Relaxed structures: SrPbZn2O2S2

Sheets with different numbers of (0001) layers were taken from layered SrPbZn2O2S2, stacked as in the bulk. Each sheet stands free in vacuum, and its atoms and in-plane lattice relaxed.

SrPbZn2O2S2 (P3m1), relaxed in LDA (SIESTA):
{"group": "P3m1", "cell": {"a": 3.815, "c": 11.687}, "sites": [["O", "1c", "2/3", "1/3", 0.0647], ["O", "1c", "2/3", "1/3", 0.573], ["Pb", "1b", "1/3", "2/3", 0.4926], ["S", "1a", 0, 0, 0.3], ["S", "1b", "1/3", "2/3", 0.8094], ["Sr", "1a", 0, 0, 0.9979], ["Zn", "1c", "2/3", "1/3", 0.2258], ["Zn", "1c", "2/3", "1/3", 0.7357]]}

A sheet of SrPbZn2O2S2 (P3m1), 1 layer, unstable to distortion according to a learned potential, relaxed in rev-vdW-DF2 (VASP):
8
Lattice="4.0658 0 0 -2.0329 3.5211 0 0 0 22.6041" pbc="T T F"
Pb 0 2.347 7.362
O 2.033 1.174 7.947
Zn 2.033 1.174 10.027
S 0 2.347 10.131
Sr 0 0 12.489
O 2.033 1.174 12.611
Zn 2.033 1.174 14.829
S 0 0 15.372

A sheet of SrPbZn2O2S2 (P3m1), 1 layer, unstable to distortion according to a learned potential, relaxed in r2SCAN+rVV10 (VASP):
8
Lattice="4.0453 0 0 -2.0227 3.5034 0 0 0 22.6041" pbc="T T F"
Pb 0 2.336 7.408
O 2.023 1.168 8.004
Zn 2.023 1.168 10.069
S 0 2.336 10.147
Sr 0 0 12.457
O 2.023 1.168 12.581
Zn 2.023 1.168 14.782
S 0 0 15.321

A sheet of SrPbZn2O2S2 (P3m1), 1 layer, unstable to distortion according to a learned potential, relaxed in LDA (SIESTA):
8
Lattice="4.026 0 0 -2.013 3.4866 0 0 0 22.6041" pbc="T T F"
Pb 0 2.324 7.501
O 2.013 1.162 8.097
Zn 2.013 1.162 10.132
S 0 2.324 10.213
Sr 0 0 12.411
O 2.013 1.162 12.523
Zn 2.013 1.162 14.656
S 0 0 15.235

A sheet of SrPbZn2O2S2 (P3m1), 2 layers, relaxed in rev-vdW-DF2 (VASP):
16
Lattice="3.873 0 0 -1.9365 3.3541 0 0 0 34.534" pbc="T T F"
Pb 0 2.236 6.517
O 1.937 1.118 7.424
Zn 1.937 1.118 9.405
S 0 2.236 10.207
Sr 0 0 12.599
O 1.937 1.118 13.306
Zn 1.937 1.118 15.253
S 0 0 16.057
Pb 0 2.236 18.491
O 1.937 1.118 19.383
Zn 1.937 1.118 21.351
S 0 2.236 22.147
Sr 0 0 24.534
O 1.937 1.118 25.219
Zn 1.937 1.118 27.179
S 0 0 27.903
